Relaxed structures: LaScO2Se

In LaScO2Se, a fraction x of the Se atoms was replaced by S. Every composition used one cell of 10 atoms with 2 of these sites, and the atoms and the lattice relaxed.

La2Sc2O4SeS (Amm2), unstable to distortion according to a learned potential, relaxed in PBEsol (Quantum ESPRESSO):
{"group": "Amm2", "cell": {"a": 5.31, "b": 5.381, "c": 12.004}, "sites": [["La", "2a", 0, 0, 0.8844], ["La", "2b", 0.5, 0, 0.1153], ["O", "8f", 0.25, 0.2377, 0.5], ["S", "2b", 0.5, 0, 0.7498], ["Sc", "2a", 0, 0, 0.5713], ["Sc", "2b", 0.5, 0, 0.4288], ["Se", "2a", 0, 0, 0.2503]]}

La2Sc2O4SeS (Amm2), unstable to distortion according to a learned potential, relaxed in r2SCAN (VASP):
{"group": "Amm2", "cell": {"a": 5.365, "b": 5.435, "c": 12.146}, "sites": [["La", "2a", 0, 0, 0.8854], ["La", "2b", 0.5, 0, 0.1143], ["O", "8f", 0.25, 0.2374, 0.5], ["S", "2b", 0.5, 0, 0.7503], ["Sc", "2a", 0, 0, 0.5706], ["Sc", "2b", 0.5, 0, 0.4295], ["Se", "2a", 0, 0, 0.2498]]}

LaScO2S (Cmcm), unstable to distortion according to a learned potential, relaxed in PBEsol (Quantum ESPRESSO):
{"group": "Cmcm", "cell": {"a": 5.337, "b": 11.906, "c": 5.271}, "sites": [["La", "4c", 0, 0.1181, 0.75], ["O", "8e", 0.2387, 0.5, 0], ["S", "4c", 0, 0.2503, 0.25], ["Sc", "4c", 0, 0.4277, 0.75]]}

LaScO2S (Cmcm), unstable to distortion according to a learned potential, relaxed in r2SCAN (VASP):
{"group": "Cmcm", "cell": {"a": 5.391, "b": 12.043, "c": 5.326}, "sites": [["La", "4c", 0, 0.117, 0.75], ["O", "8e", 0.2383, 0.5, 0], ["S", "4c", 0, 0.25, 0.25], ["Sc", "4c", 0, 0.4284, 0.75]]}
